Trigonal Pb2Zn3S2Te3 from first principles

This crystal was modelled from Mg2Zn3S2Te3 (R3m; itself made from ZnTe by substitution) by replacing Mg by Pb.

We optimised the atoms and lattice with plane-wave r2SCAN in our DFT code, keeping the symmetry. For comparison we relaxed it with the hybrid HSE06 (our DFT code), PBEsol (our DFT code) and the hybrid PBE0+SOC (our DFT code).

Computing times, on virtual CPUs of a shared AMD EPYC server
Method | k-points | One run
r2SCAN (our DFT code) | 7×7×7 | 3.1 min on 1 CPU
PBEsol (our DFT code) | 7×7×7 | 1.9 min on 1 CPU
TASK (VASP) | 7×7×7 | not given
r2SCAN+rVV10 (our DFT code) | 7×7×7 | 70 s on 2 CPUs
HSE06 (our DFT code) | 4×4×4 | 1.9 min on 4 CPUs
PBE0+SOC (our DFT code) | 4×4×4 | 7.2 min on 16 CPUs
One run is the wall time to compute the 10-atom cell from scratch, at fixed geometry with those k-points, plus any analysis of its bands, orbitals and charges, which differs between methods. Semilocal runs correct the energies, forces and stresses of HSE06 (our DFT code) and PBE0+SOC (our DFT code) for a coarse k-mesh, and a single run's time leaves them out.

A machine-learned potential finds that this structure, once disturbed, distorts and gains at least 44 meV per atom. The formation energy's elemental references include the S8 molecule. PBE0 is a global hybrid on PBE. PBE0 typically makes a semiconductor's gap 0.5 eV too wide. The HSE06 k-mesh is coarse, which can put its gap about 0.1 eV off.

The crystal is trigonal (R3m). Its primitive cell in fractional coordinates:
a, b, c = 4.227, 4.227, 20.047 Å; α, β, γ = 90°, 96.05°, 120°
Pb 0.7969 0.8984 0.6953
Pb 0.4022 0.7011 0.1033
S 0.2974 0.1487 0.4461
S 0.6917 0.3458 0.0375
Zn 0.6113 0.3057 0.917
Zn 0.9791 0.4895 0.4686
Zn 0.217 0.1085 0.3254
Te 0.9142 0.9571 0.8713
Te 0.0711 0.5356 0.6067
Te 0.5192 0.7596 0.2788

At 0 K, r2SCAN finds a vibration that is very soft or unstable.

Band gap (eV): r2SCAN gives 0.58, HSE06 gives 1.05, PBEsol gives 0.33, PBE0+SOC gives 1.30
Formation energy (eV/atom): r2SCAN gives −0.497, HSE06 gives −0.491, PBEsol gives −0.337
Volume per atom (Å³): r2SCAN gives 30.79, HSE06 gives 31.17, PBEsol gives 29.93, PBE0+SOC gives 31.08
Harmonic-mean electron mass (m_e): r2SCAN gives 0.571, HSE06 gives 0.569, PBEsol gives 0.490
Harmonic-mean hole mass (m_e): r2SCAN gives 0.34, HSE06 gives 0.34, PBEsol gives 0.32
Highest TO phonon at Γ (cm⁻¹): r2SCAN gives 291, PBEsol gives 294

In r2SCAN the gap is indirect; the valence edge is mainly Te p.